Orthorhombic Li6SiTe from first principles

Li6SiTe was built from Na6CS (Pmmm; itself made from Li3N by substitution) by replacing S by Te, then replacing C by Si, then replacing Na by Li.

The geometry is from PBEsol (VASP, 520 eV cutoff) under symmetry constraints. Values from the machine-learned potential PET-MAD-S 1.6 follow a separate relaxation.

Computing times, on virtual CPUs of a shared server
Method | k-points | One run
PBEsol (VASP) | 6×5×3 | 2.5 min on 1 CPU
PET-MAD-S 1.6 | n/a | under 1 s on 1 CPU
One run is the wall time to compute the 8-atom cell from scratch, at fixed geometry with those k-points, plus any analysis of its bands, orbitals and charges, which differs between methods.

A machine-learned potential finds that this structure, once disturbed, distorts and gains at least 136 meV per atom.

The crystal is orthorhombic (Pmmm). Its primitive cell in JSON:
{"lattice_angstrom": [[4.6773, 0.0, 0.0], [0.0, 5.156, 0.0], [0.0, 0.0, 8.1586]], "species": ["Si", "Li", "Li", "Li", "Li", "Li", "Li", "Te"], "fractional": [[0.5, 0.0, 0.5], [0.0, 0.5, 0.0], [0.5, 0.0, 0.1922], [0.0, 0.0, 0.3529], [0.5, 0.5, 0.5], [0.0, 0.0, 0.6471], [0.5, 0.0, 0.8078], [0.0, 0.0, 0.0]]}

Property | Method and value
Formation energy (eV/atom) | PBEsol gives −0.337, PET-MAD-S 1.6 gives −0.434
Volume per atom (Å³) | PBEsol gives 24.59, PET-MAD-S 1.6 gives 25.06

It has no band gap in PBEsol.

At 0 K, PET-MAD-S 1.6 finds it unstable, with imaginary vibration at the zone centre (down to 75i cm⁻¹).